Relaxed structures: Zn2STe

Biaxial strain was applied to Zn2STe in the (10-10) plane. Positive strain is tensile. Indices refer to the conventional cell of the ordered crystal (R3m). On the cubic axes of the simpler crystal in which S and Te aren't told apart, (10-10) is of the type {211}. The atoms and the rest of the lattice relaxed, so that the only stress is the imposed one.

Zn2STe (R3m), +1% biaxial strain in the (10-10) plane, relaxed in r2SCAN (VASP):
{"group": "Cm", "cell": {"a": 7.005, "b": 4.115, "c": 7.105, "beta": 108.81}, "sites": [["S", "2a", 0.1253, 0, 0.3748], ["Te", "2a", 0.127, 0.5, 0.879], ["Zn", "2a", 0.2397, 0, 0.722], ["Zn", "2a", 0.2579, 0.5, 0.2742]]}

Zn2STe (R3m), +1% biaxial strain in the (10-10) plane, relaxed in PBEsol (Quantum ESPRESSO):
{"group": "Cm", "cell": {"a": 6.948, "b": 4.084, "c": 7.057, "beta": 108.74}, "sites": [["S", "2a", 0.1255, 0, 0.3741], ["Te", "2a", 0.1271, 0.5, 0.88], ["Zn", "2a", 0.239, 0, 0.7208], ["Zn", "2a", 0.2585, 0.5, 0.2752]]}

Zn2STe (R3m), +2% biaxial strain in the (10-10) plane, relaxed in r2SCAN (VASP):
{"group": "Cm", "cell": {"a": 6.956, "b": 4.156, "c": 7.149, "beta": 108.19}, "sites": [["S", "2a", 0.1262, 0, 0.3759], ["Te", "2a", 0.1275, 0.5, 0.8792], ["Zn", "2a", 0.2385, 0, 0.7217], ["Zn", "2a", 0.2578, 0.5, 0.2732]]}

Zn2STe (R3m), +2% biaxial strain in the (10-10) plane, relaxed in PBEsol (Quantum ESPRESSO):
{"group": "Cm", "cell": {"a": 6.894, "b": 4.124, "c": 7.098, "beta": 108.07}, "sites": [["S", "2a", 0.1264, 0, 0.3752], ["Te", "2a", 0.1277, 0.5, 0.8802], ["Zn", "2a", 0.2377, 0, 0.7203], ["Zn", "2a", 0.2582, 0.5, 0.2742]]}

Zn2STe (R3m), +3% biaxial strain in the (10-10) plane, relaxed in r2SCAN (VASP):
{"group": "Cm", "cell": {"a": 6.906, "b": 4.197, "c": 7.192, "beta": 107.55}, "sites": [["S", "2a", 0.1277, 0, 0.3769], ["Te", "2a", 0.1273, 0.5, 0.8795], ["Zn", "2a", 0.2363, 0, 0.7212], ["Zn", "2a", 0.2588, 0.5, 0.2723]]}

Zn2STe (R3m), +3% biaxial strain in the (10-10) plane, relaxed in PBEsol (Quantum ESPRESSO):
{"group": "Cm", "cell": {"a": 6.841, "b": 4.165, "c": 7.141, "beta": 107.41}, "sites": [["S", "2a", 0.1273, 0, 0.3762], ["Te", "2a", 0.1284, 0.5, 0.8804], ["Zn", "2a", 0.2364, 0, 0.7198], ["Zn", "2a", 0.258, 0.5, 0.2736]]}

Zn2STe (R3m), +3% biaxial strain in the (10-10) plane, other dimensions held, relaxed in r2SCAN (VASP):
{"group": "Cm", "cell": {"a": 7.057, "b": 4.197, "c": 7.251, "beta": 108.93}, "sites": [["S", "2a", 0.3738, 0.5, 0.6232], ["Te", "2a", 0.3728, 0, 0.1217], ["Zn", "2a", 0.2418, 0, 0.7277], ["Zn", "2a", 0.2616, 0.5, 0.2774]]}

Zn2STe (R3m), +3% biaxial strain in the (10-10) plane, other dimensions held, relaxed in PBEsol (Quantum ESPRESSO):
{"group": "Cm", "cell": {"a": 7.004, "b": 4.165, "c": 7.204, "beta": 108.91}, "sites": [["S", "2a", 0.3741, 0.5, 0.6238], ["Te", "2a", 0.3719, 0, 0.121], ["Zn", "2a", 0.2423, 0, 0.7265], ["Zn", "2a", 0.2616, 0.5, 0.2787]]}
